Crystal record: NaCuF2 (P4/mmm)

This crystal was built from LiCuCl2 (P4/mmm; itself made from LiCl by substitution) by replacing Cl by F, then replacing Li by Na.

How was it computed?
PBE: plane-wave DFT (Quantum ESPRESSO), gave the structure
SevenNet-l3i5: machine-learned potential, relaxed for itself
r2SCAN+D3(BJ): meta-GGA DFT (VASP), at the PBE geometry
PBE+D3(BJ): plane-wave DFT (VASP), relaxed for itself

Computing times, on virtual CPUs of a shared server
Method | k-points | One run
PBE (Quantum ESPRESSO) | 12×12×10 | 86 s on 2 CPUs
PBE+D3(BJ) (VASP) | 12×12×10 | not given
r2SCAN+D3(BJ) (VASP) | 12×12×10 | not given
SevenNet-l3i5 | n/a | under 1 s on 1 CPU
One run is the wall time to compute the 4-atom cell from scratch, at fixed geometry with those k-points, plus any analysis of its bands, orbitals and charges, which differs between methods.

A machine-learned potential finds that this structure, once disturbed, distorts and gains at least 73 meV per atom. The density of states is a broadened average over interpolated bands, and can be 20% or more from the value at the Fermi level itself. The orbitals' densities at the program's own Fermi level add up to more than the PBE density of states. Two such values in three are over 10% too low, and some by half. The Fermi velocity is from interpolated bands, which at times puts it 10 to 20% too low.

Where are the atoms?
{"space_group": "P4/mmm (No. 123)", "abc_angstrom": [3.3, 3.3, 4.555], "angles": [90, 90, 90], "sites": [["Na", "1a", 0, 0, 0], ["F", "1b", 0, 0, 0.5], ["F", "1c", 0.5, 0.5, 0], ["Cu", "1d", 0.5, 0.5, 0.5]]}

What does the calculation predict?
Property | PBE | SevenNet-l3i5 | r2SCAN+D3(BJ) | PBE+D3(BJ)
Formation energy (eV/atom) | −1.718 | −1.818 | n/a | −1.748
Volume per atom (Å³) | 12.40 | 12.10 | n/a | 11.91
Bulk modulus (GPa) | n/a | 63 | n/a | n/a
Density of states at E_F (states/eV per atom) | 0.23 | n/a | 0.15 | 0.22
Mean Fermi velocity (10⁵ m/s) | 1.8 | n/a | 1.7 | 1.8

It has no band gap in PBE, and the states at the Fermi level are mainly Cu d.

What is known of its stability?
At 0 K, SevenNet-l3i5 finds it unstable, with imaginary vibration in a supercell of 32 atoms (down to 159i cm⁻¹).